SrAl2Zn2Ga2 (R-3m)

This crystal was built from SrMg2Zn2Ga2 (R-3m) by replacing Mg by Al.

r2SCAN: meta-GGA DFT, gave the structure
PBEsol: plane-wave DFT, relaxed for itself
PET-OMat-S: machine-learned potential, relaxed for itself

Computing times, on virtual CPUs of a shared AMD EPYC server
Method | k-points | One run
r2SCAN | 10×10×10 | 83 s on 1 CPU
PBEsol | 10×10×10 | 48 s on 1 CPU
r2SCAN+SOC | 10×10×10 | 4.6 min on 12 CPUs
HSE06 | 8×8×8 | 1.7 min on 8 CPUs
PET-OMat-S | n/a | under 1 s on 1 CPU
One run is the wall time to compute the 7-atom cell from scratch, at fixed geometry with those k-points, plus any analysis of its bands, orbitals and charges, which differs between methods.

The density of states is a broadened average over interpolated bands, and can be 20% or more from the value at the Fermi level itself.

Property | r2SCAN | PBEsol | PET-OMat-S
Formation energy (eV/atom) | −0.210 | −0.200 | −0.191
Volume per atom (Å³) | 19.73 | 19.40 | 20.58
Bulk modulus (GPa) | n/a | 55 | 43
Density of states at E_F (states/eV per atom) | 0.31 | 0.33 | n/a
Highest phonon at Γ (cm⁻¹) | n/a | 258 | 229

It has no band gap in r2SCAN. It has none in HSE06 either.

At 0 K, PBEsol finds an imaginary vibration in a supercell of 448 atoms, which may only come from too few k-points.

The crystal is trigonal, R-3m (No. 166, hexagonal axes), with a = 4.409 Å, c = 24.611 Å. Its sites are Al 6c (0, 0, 0.1405); Zn 6c (0, 0, 0.4390); Ga 6c (0, 0, 0.2487); Sr 3a (0, 0, 0).